Relaxed structures: Y3Sc3In2N8

In Y3Sc3In2N8, one In atom in 4 (site 1 of 2) was replaced by Ge, Hg or Pb. All runs used one cell of 32 atoms, in which the atoms and the lattice relaxed.

Y3Sc3In2N8 (Pm), relaxed in r2SCAN (our DFT code):
{"group": "Pm", "cell": {"a": 6.608, "b": 3.325, "c": 9.974, "beta": 109.21}, "sites": [["In", "1a", 0.872, 0, 0.2491], ["In", "1b", 0.2476, 0.5, 0.5046], ["N", "1a", 0.2357, 0, 0.9948], ["N", "1a", 0.5186, 0, 0.5003], ["N", "1a", 0.7606, 0, 0.9964], ["N", "1a", 0.9975, 0, 0.5062], ["N", "1b", 0.1145, 0.5, 0.2505], ["N", "1b", 0.3643, 0.5, 0.7499], ["N", "1b", 0.6274, 0.5, 0.2576], ["N", "1b", 0.8881, 0.5, 0.7499], ["Sc", "1a", 0.1208, 0, 0.7481], ["Sc", "1b", 0.7604, 0.5, 0.498], ["Sc", "1b", 0.9985, 0.5, 0.994], ["Y", "1a", 0.3681, 0, 0.2559], ["Y", "1a", 0.6257, 0, 0.7446], ["Y", "1b", 0.5002, 0.5, 0.0001]]}

Y3Sc3In2N8 (Pm), relaxed in PBEsol (our DFT code):
{"group": "Pm", "cell": {"a": 6.561, "b": 3.307, "c": 9.915, "beta": 109.18}, "sites": [["In", "1a", 0.2487, 0, 0.5049], ["In", "1b", 0.8706, 0.5, 0.2486], ["N", "1a", 0.114, 0, 0.2494], ["N", "1a", 0.3651, 0, 0.7511], ["N", "1a", 0.6251, 0, 0.2575], ["N", "1a", 0.8886, 0, 0.7502], ["N", "1b", 0.2356, 0.5, 0.9946], ["N", "1b", 0.5215, 0.5, 0.5003], ["N", "1b", 0.7601, 0.5, 0.9952], ["N", "1b", 0.9975, 0.5, 0.507], ["Sc", "1a", 0.7608, 0, 0.4984], ["Sc", "1a", 0.9983, 0, 0.9934], ["Sc", "1b", 0.1212, 0.5, 0.7487], ["Y", "1a", 0.5004, 0, 0.0003], ["Y", "1b", 0.3672, 0.5, 0.2556], ["Y", "1b", 0.6254, 0.5, 0.7448]]}

Y3Sc3In2N8 (Pm), relaxed in vdW-DF3-opt1 (Quantum ESPRESSO):
{"group": "Pm", "cell": {"a": 6.575, "b": 3.314, "c": 9.935, "beta": 109.18}, "sites": [["In", "1a", 0.2485, 0, 0.505], ["In", "1b", 0.8705, 0.5, 0.2485], ["N", "1a", 0.1137, 0, 0.249], ["N", "1a", 0.365, 0, 0.7511], ["N", "1a", 0.625, 0, 0.2575], ["N", "1a", 0.8886, 0, 0.7502], ["N", "1b", 0.2356, 0.5, 0.9946], ["N", "1b", 0.5219, 0.5, 0.5003], ["N", "1b", 0.7602, 0.5, 0.9952], ["N", "1b", 0.9975, 0.5, 0.5071], ["Sc", "1a", 0.7609, 0, 0.4984], ["Sc", "1a", 0.9983, 0, 0.9934], ["Sc", "1b", 0.1212, 0.5, 0.7488], ["Y", "1a", 0.5004, 0, 0.0004], ["Y", "1b", 0.3671, 0.5, 0.2556], ["Y", "1b", 0.6254, 0.5, 0.7448]]}

Y3Sc3In2N8 (Pm), relaxed in r2SCAN+rVV10 (our DFT code):
{"group": "Pm", "cell": {"a": 6.592, "b": 3.318, "c": 9.949, "beta": 109.21}, "sites": [["In", "1a", 0.248, 0, 0.5044], ["In", "1b", 0.8719, 0.5, 0.2493], ["N", "1a", 0.1142, 0, 0.2501], ["N", "1a", 0.3642, 0, 0.7499], ["N", "1a", 0.6273, 0, 0.2576], ["N", "1a", 0.8879, 0, 0.7496], ["N", "1b", 0.2357, 0.5, 0.9948], ["N", "1b", 0.5185, 0.5, 0.5003], ["N", "1b", 0.7607, 0.5, 0.9965], ["N", "1b", 0.9976, 0.5, 0.506], ["Sc", "1a", 0.7606, 0, 0.4982], ["Sc", "1a", 0.9986, 0, 0.9944], ["Sc", "1b", 0.1209, 0.5, 0.7481], ["Y", "1a", 0.5003, 0, 0.0003], ["Y", "1b", 0.368, 0.5, 0.2557], ["Y", "1b", 0.6257, 0.5, 0.7448]]}

Ge substituting for In (site 1 of 2) in Y3Sc3In2N8 (Pm), 1 in 4, spin-polarized, relaxed in r2SCAN (our DFT code):
32
Lattice="0 6.6391 0 6.648 -3.3196 0.0007 -3.325 0 -9.4048" pbc="T T T"
Sc -3.315 0 -9.382
N 1.731 -1.65 -9.336
Sc 3.325 0 -9.309
N 1.731 1.65 -9.336
N -1.727 1.673 -9.335
N -1.727 4.966 -9.335
Sc 1.722 -1.683 -7.083
N 3.247 0 -7.096
Sc 1.722 1.683 -7.083
N 0.121 0 -6.956
Y -1.679 1.662 -6.972
N 0.075 3.32 -7.029
N 3.235 3.32 -6.999
Y -1.679 4.977 -6.972
Ge 0.38 0 -5.002
N 1.576 -1.551 -4.784
N 1.576 1.551 -4.784
N 4.686 -1.611 -4.706
Sc 3.283 0 -4.663
N 4.686 1.611 -4.706
In -0.005 3.32 -4.749
Sc 3.324 3.32 -4.689
Y 5.077 -1.685 -2.446
N 3.315 0 -2.382
Y 5.077 1.685 -2.446
N 0.074 3.32 -2.427
N 3.303 3.32 -2.446
In 1.659 1.638 -2.327
In 1.659 5.001 -2.327
N 0.053 0 -2.139
Y 3.343 0 -0.022
Y 3.318 3.32 -0.008

Ge substituting for In (site 1 of 2) in Y3Sc3In2N8 (Pm), 1 in 4, spin-polarized, relaxed in PBEsol (our DFT code):
32
Lattice="0 6.6016 0 6.5932 -3.3008 0.0034 -3.3013 0 -9.3371" pbc="T T T"
N 1.715 -1.642 -9.27
N 1.715 1.642 -9.27
N -1.722 1.661 -9.265
Sc 3.299 3.301 -9.298
N -1.722 4.941 -9.265
Sc 3.293 0 -9.245
Sc 1.699 -1.669 -7.028
N 3.218 0 -7.033
Sc 1.699 1.669 -7.028
N 0.073 3.301 -6.989
N 3.204 3.301 -6.958
N 0.111 0 -6.906
Y -1.667 1.652 -6.931
Y -1.667 4.95 -6.931
Ge 0.329 0 -4.93
N 4.657 -1.62 -4.67
N 1.568 -1.542 -4.747
N 1.568 1.542 -4.747
N 4.657 1.62 -4.67
In -0.013 3.301 -4.716
Sc 3.281 3.301 -4.656
Sc 3.251 0 -4.642
Y 5.034 -1.673 -2.417
N 3.308 0 -2.367
Y 5.034 1.673 -2.417
N 0.071 3.301 -2.392
N 3.291 3.301 -2.425
In 1.655 1.632 -2.306
In 1.655 4.97 -2.306
N 0.053 0 -2.16
Y 3.313 0 -0.017
Y 3.294 3.301 -0.004

Ge substituting for In (site 1 of 2) in Y3Sc3In2N8 (Pm), 1 in 4, spin-polarized, relaxed in r2SCAN+rVV10 (our DFT code):
32
Lattice="0 6.6238 0 6.6301 -3.3119 0.0024 -3.3184 0 -9.3786" pbc="T T T"
Sc -3.309 0 -9.353
N 1.725 -1.647 -9.311
Sc 3.314 0 -9.29
N 1.725 1.647 -9.311
N -1.726 1.668 -9.312
N -1.726 4.956 -9.312
Sc 1.713 -1.677 -7.06
N 3.235 0 -7.069
Sc 1.713 1.677 -7.06
Y -1.675 1.658 -6.955
N 0.074 3.312 -7.009
N 3.223 3.312 -6.98
Y -1.675 4.966 -6.955
N 0.117 0 -6.932
Ge 0.366 0 -4.975
N 1.572 -1.549 -4.765
N 1.572 1.549 -4.765
N 4.68 -1.609 -4.692
Sc 3.271 0 -4.653
N 4.68 1.609 -4.692
In -0.012 3.312 -4.733
Sc 3.308 3.312 -4.676
Y 5.063 -1.681 -2.436
N 3.309 0 -2.376
Y 5.063 1.681 -2.436
N 0.073 3.312 -2.411
N 3.294 3.312 -2.438
In 1.657 1.635 -2.321
In 1.657 4.989 -2.321
N 0.057 0 -2.144
Y 3.333 0 -0.022
Y 3.311 3.312 -0.008

Hg substituting for In (site 1 of 2) in Y3Sc3In2N8 (Pm), 1 in 4, spin-polarized, relaxed in r2SCAN (our DFT code):
32
Lattice="0 6.683 0 6.6361 -3.3415 0.0092 -3.3312 0 -9.403" pbc="T T T"
N -1.752 1.683 -9.365
N -1.752 5 -9.365
N 1.724 -1.671 -9.35
Sc 3.296 0 -9.316
N 1.724 1.671 -9.35
Sc 3.292 3.341 -9.324
N 0.069 0 -7.115
N 3.207 0 -7.066
N 3.239 3.341 -7.06
Sc 1.675 -1.666 -7.02
Y -1.683 1.67 -6.985
Sc 1.675 1.666 -7.02
N 0.062 3.341 -7.032
Y -1.683 5.013 -6.985
Hg -0.017 0 -4.753
N 1.744 1.737 -4.759
N 1.744 4.946 -4.759
N 4.747 -1.593 -4.695
Sc 3.196 0 -4.67
N 4.747 1.593 -4.695
In 0.045 3.341 -4.741
Sc 3.253 3.341 -4.675
Y 5.056 -1.676 -2.415
N 3.313 0 -2.402
Y 5.056 1.676 -2.415
N 0.077 3.341 -2.386
N 3.349 3.341 -2.404
N 0.082 0 -2.267
In 1.682 1.676 -2.341
In 1.682 5.007 -2.341
Y 3.318 0 -0.02
Y 3.323 3.341 0.001

Hg substituting for In (site 1 of 2) in Y3Sc3In2N8 (Pm), 1 in 4, spin-polarized, relaxed in PBEsol (our DFT code):
32
Lattice="0 6.6378 0 6.5771 -3.3189 0.0121 -3.3057 0 -9.3687" pbc="T T T"
N 1.707 -1.66 -9.311
Sc 3.267 0 -9.279
N -1.741 1.675 -9.315
N 1.707 1.66 -9.311
Sc 3.261 3.319 -9.291
N -1.741 4.963 -9.315
N 0.065 0 -7.111
Sc 1.652 -1.651 -7.001
N 3.173 0 -7.036
Y -1.668 1.656 -6.961
Sc 1.652 1.651 -7.001
N 0.06 3.319 -7.021
N 3.207 3.319 -7.022
Y -1.668 4.982 -6.961
Hg -0.031 0 -4.754
N 4.696 -1.582 -4.673
Sc 3.153 0 -4.654
N 4.696 1.582 -4.673
N 1.719 1.723 -4.743
In 0.03 3.319 -4.727
Sc 3.223 3.319 -4.661
N 1.719 4.915 -4.743
Y 5.02 -1.667 -2.403
N 3.297 0 -2.396
Y 5.02 1.667 -2.403
N 0.075 3.319 -2.356
N 3.332 3.319 -2.395
In 1.67 1.662 -2.329
In 1.67 4.976 -2.329
N 0.079 0 -2.22
Y 3.291 0 -0.02
Y 3.294 3.319 0

Hg substituting for In (site 1 of 2) in Y3Sc3In2N8 (Pm), 1 in 4, spin-polarized, relaxed in r2SCAN+rVV10 (our DFT code):
32
Lattice="0 6.6671 0 6.6197 -3.3335 0.0099 -3.324 0 -9.3757" pbc="T T T"
N 1.719 -1.667 -9.322
Sc 3.288 0 -9.294
N -1.75 1.678 -9.339
N 1.719 1.667 -9.322
Sc 3.285 3.334 -9.297
N -1.75 4.989 -9.339
N 0.069 0 -7.09
Sc 1.67 -1.662 -6.999
N 3.198 0 -7.041
Y -1.68 1.667 -6.966
Sc 1.67 1.662 -6.999
N 0.062 3.334 -7.012
N 3.23 3.334 -7.036
Y -1.68 5 -6.966
N 4.736 -1.59 -4.68
Hg -0.021 0 -4.737
Sc 3.184 0 -4.659
N 4.736 1.59 -4.68
N 1.736 1.732 -4.742
In 0.039 3.334 -4.725
Sc 3.246 3.334 -4.662
N 1.736 4.935 -4.742
Y 5.044 -1.672 -2.406
N 3.306 0 -2.394
Y 5.044 1.672 -2.406
N 0.076 3.334 -2.373
N 3.341 3.334 -2.398
N 0.084 0 -2.267
In 1.679 1.672 -2.336
In 1.679 4.995 -2.336
Y 3.311 0 -0.02
Y 3.315 3.334 0.001

Pb substituting for In (site 1 of 2) in Y3Sc3In2N8 (Pm), 1 in 4, relaxed in r2SCAN (our DFT code):
32
Lattice="0 6.6741 0 6.6523 -3.3371 0.0036 -3.3312 0 -9.4782" pbc="T T T"
Y -0.005 3.337 -9.468
N 1.733 -1.663 -9.429
Sc 3.313 0 -9.394
N -1.742 1.688 -9.434
N 1.733 1.663 -9.429
Sc 3.309 3.337 -9.431
N -1.742 4.986 -9.434
N 0.074 0 -7.173
Sc 1.699 -1.675 -7.118
N 3.236 0 -7.145
Y -1.697 1.67 -7.066
Sc 1.699 1.675 -7.118
N 0.067 3.337 -7.094
N 3.241 3.337 -7.117
Y -1.697 5.004 -7.066
N 1.75 -1.701 -4.819
Pb 0.047 0 -4.786
N 1.75 1.701 -4.819
In 0.045 3.337 -4.789
N 4.777 -1.621 -4.741
Sc 3.275 0 -4.718
N 4.777 1.621 -4.741
Sc 3.24 3.337 -4.72
Y 5.044 -1.669 -2.415
N 3.316 0 -2.425
Y 5.044 1.669 -2.415
N 0.075 3.337 -2.424
N 3.34 3.337 -2.424
In 1.682 1.676 -2.326
In 1.682 4.998 -2.326
N 0.059 0 -2.202
Y 3.325 0 -0.011

Pb substituting for In (site 1 of 2) in Y3Sc3In2N8 (Pm), 1 in 4, relaxed in PBEsol (our DFT code):
32
Lattice="0 6.6355 0 6.6026 -3.3178 0.0027 -3.3051 0 -9.4119" pbc="T T T"
N 1.72 -1.654 -9.362
N -1.733 1.676 -9.36
N 1.72 1.654 -9.362
Y -0.004 3.318 -9.402
Sc 3.285 3.318 -9.352
N -1.733 4.96 -9.36
Sc 3.289 0 -9.327
Sc 1.684 -1.665 -7.076
N 0.078 0 -7.124
N 3.214 0 -7.091
Sc 1.684 1.665 -7.076
N 0.069 3.318 -7.056
N 3.217 3.318 -7.071
Y -1.681 1.661 -7.022
Y -1.681 4.975 -7.022
N 1.737 -1.685 -4.791
Pb 0.035 0 -4.75
N 1.737 1.685 -4.791
In 0.038 3.318 -4.759
N 4.739 -1.622 -4.707
Sc 3.245 0 -4.695
N 4.739 1.622 -4.707
Sc 3.217 3.318 -4.691
Y 5.008 -1.658 -2.391
N 3.307 0 -2.41
Y 5.008 1.658 -2.391
N 0.073 3.318 -2.397
N 3.329 3.318 -2.41
In 1.676 1.666 -2.306
In 1.676 4.969 -2.306
N 0.057 0 -2.201
Y 3.299 0 -0.011

Pb substituting for In (site 1 of 2) in Y3Sc3In2N8 (Pm), 1 in 4, relaxed in vdW-DF3-opt1 (Quantum ESPRESSO):
32
Lattice="0 6.6502 0 6.6175 -3.3251 0.0024 -3.3121 0 -9.4337" pbc="T T T"
N 1.725 -1.658 -9.384
N -1.737 1.68 -9.38
N 1.725 1.658 -9.384
Y -0.004 3.325 -9.425
Sc 3.293 3.325 -9.374
N -1.737 4.971 -9.38
Sc 3.297 0 -9.348
Sc 1.689 -1.668 -7.092
N 0.078 0 -7.144
N 3.221 0 -7.108
Sc 1.689 1.668 -7.092
N 0.069 3.325 -7.073
N 3.224 3.325 -7.087
Y -1.684 1.664 -7.037
Y -1.684 4.986 -7.037
N 1.745 -1.69 -4.806
Pb 0.036 0 -4.761
N 1.745 1.69 -4.806
In 0.041 3.325 -4.771
N 4.746 -1.624 -4.718
Sc 3.252 0 -4.707
N 4.746 1.624 -4.718
Sc 3.225 3.325 -4.703
Y 5.02 -1.661 -2.398
N 3.314 0 -2.416
Y 5.02 1.661 -2.398
N 0.075 3.325 -2.4
N 3.337 3.325 -2.415
In 1.68 1.67 -2.311
In 1.68 4.98 -2.311
N 0.056 0 -2.199
Y 3.305 0 -0.012

Pb substituting for In (site 1 of 2) in Y3Sc3In2N8 (Pm), 1 in 4, relaxed in r2SCAN+rVV10 (our DFT code):
32
Lattice="0 6.6589 0 6.6361 -3.3295 0.0036 -3.323 0 -9.4524" pbc="T T T"
N 1.729 -1.66 -9.404
Sc 3.306 0 -9.375
N -1.739 1.684 -9.41
N 1.729 1.66 -9.404
Y -0.004 3.329 -9.444
Sc 3.302 3.329 -9.404
N -1.739 4.975 -9.41
N 0.075 0 -7.153
Sc 1.694 -1.671 -7.098
N 3.227 0 -7.121
Sc 1.694 1.671 -7.098
N 0.068 3.329 -7.075
N 3.233 3.329 -7.095
Y -1.691 1.667 -7.048
Y -1.691 4.992 -7.048
N 1.743 -1.697 -4.803
Pb 0.043 0 -4.77
N 1.743 1.697 -4.803
In 0.04 3.329 -4.774
N 4.767 -1.618 -4.728
Sc 3.265 0 -4.709
N 4.767 1.618 -4.728
Sc 3.233 3.329 -4.709
Y 5.032 -1.665 -2.407
N 3.309 0 -2.419
Y 5.032 1.665 -2.407
N 0.075 3.329 -2.412
N 3.333 3.329 -2.419
In 1.679 1.672 -2.324
In 1.679 4.987 -2.324
N 0.061 0 -2.198
Y 3.316 0 -0.013
